Relaxed structures: Ba2TiSnO6

Biaxial strain was applied to Ba2TiSnO6 in the (001) plane. Positive strain is tensile. The atoms and the rest of the lattice relaxed, so that the only stress is the imposed one.

Ba2TiSnO6 (P4/mmm), -1.5% biaxial strain in the (001) plane, relaxed in PBE (VASP):
{"group": "P4/mmm", "cell": {"a": 5.716, "c": 4.171}, "sites": [["Ba", "2e", 0, 0.5, 0.5], ["O", "1b", 0, 0, 0.5], ["O", "1d", 0.5, 0.5, 0.5], ["O", "4j", 0.2431, 0.2431, 0], ["Sn", "1c", 0.5, 0.5, 0], ["Ti", "1a", 0, 0, 0]]}

Ba2TiSnO6 (P4/mmm), -0.75% biaxial strain in the (001) plane, relaxed in PBE (VASP):
{"group": "P4/mmm", "cell": {"a": 5.759, "c": 4.148}, "sites": [["Ba", "2e", 0, 0.5, 0.5], ["O", "1b", 0, 0, 0.5], ["O", "1d", 0.5, 0.5, 0.5], ["O", "4j", 0.2431, 0.2431, 0], ["Sn", "1c", 0.5, 0.5, 0], ["Ti", "1a", 0, 0, 0]]}

Ba2TiSnO6 (P4/mmm), +0.75% biaxial strain in the (001) plane, relaxed in PBE (VASP):
{"group": "P4/mmm", "cell": {"a": 5.846, "c": 4.104}, "sites": [["Ba", "2e", 0, 0.5, 0.5], ["O", "1b", 0, 0, 0.5], ["O", "1d", 0.5, 0.5, 0.5], ["O", "4j", 0.2431, 0.2431, 0], ["Sn", "1c", 0.5, 0.5, 0], ["Ti", "1a", 0, 0, 0]]}

Ba2TiSnO6 (P4/mmm), +1.5% biaxial strain in the (001) plane, other dimensions held, relaxed in PBE (VASP):
{"group": "P4/mmm", "cell": {"a": 5.89, "c": 4.126}, "sites": [["Ba", "2e", 0, 0.5, 0.5], ["O", "1b", 0, 0, 0.5], ["O", "1d", 0.5, 0.5, 0.5], ["O", "4j", 0.243, 0.243, 0], ["Sn", "1c", 0.5, 0.5, 0], ["Ti", "1a", 0, 0, 0]]}
